TaWGeSi3 (Cm)

This crystal was derived from NbWGeSi3 (Cm; itself made from WSi2 by substitution) by replacing Nb by Ta.

The geometry is from r2SCAN (VASP, 500 eV cutoff) under symmetry constraints. Values from PBEsol (Quantum ESPRESSO) and the machine-learned potential PET-MAD-S 1.6 follow a separate relaxation.

Computing times, on virtual CPUs of a shared server
Method | k-points | One run
r2SCAN (VASP) | 12×12×6 | not given
r2SCAN (GPAW) | 12×12×6 | 4.7 min on 8 CPUs
PBEsol (Quantum ESPRESSO) | 12×12×6 | not given
MS2 (GPAW) | 12×12×6 | 5.9 min on 8 CPUs
PET-MAD-S 1.6 | n/a | under 1 s on 1 CPU
One run is the wall time to compute the 6-atom cell from scratch, at fixed geometry with those k-points, plus any analysis of its bands, orbitals and charges, which differs between methods.

The density of states is a broadened average over interpolated bands, and can be 20% or more from the value at the Fermi level itself.

data_TaWGeSi3
_symmetry_space_group_name_H-M 'Cm'
_symmetry_Int_Tables_number 8
_cell_length_a 8.673
_cell_length_b 3.269
_cell_length_c 6.552
_cell_angle_alpha 90
_cell_angle_beta 112.01
_cell_angle_gamma 90
loop_
_atom_site_label
_atom_site_fract_x
_atom_site_fract_y
_atom_site_fract_z
Si1 0.6654 0 0.3419
Si2 0.3351 0 0.6647
Si3 0.6642 0 0.8218
Ge1 0.3326 0 0.1693
Ta1 0.0006 0 0.9975
W1 0.0021 0 0.5047

Property | Method and value
Formation energy (eV/atom) | r2SCAN gives −0.248, PBEsol gives −0.392, PET-MAD-S 1.6 gives −0.242
Volume per atom (Å³) | r2SCAN gives 14.35, PBEsol gives 14.21, PET-MAD-S 1.6 gives 14.26
Bulk modulus (GPa) | PET-MAD-S 1.6 gives 169
Density of states within 0.4 eV of E_F (states/eV per atom) | r2SCAN gives 0.23, PBEsol gives 0.24

It has no band gap in r2SCAN, and the states at the Fermi level are mainly Ta d and W d.

At 0 K, PET-MAD-S 1.6 finds no imaginary vibration in a supercell of 48 atoms.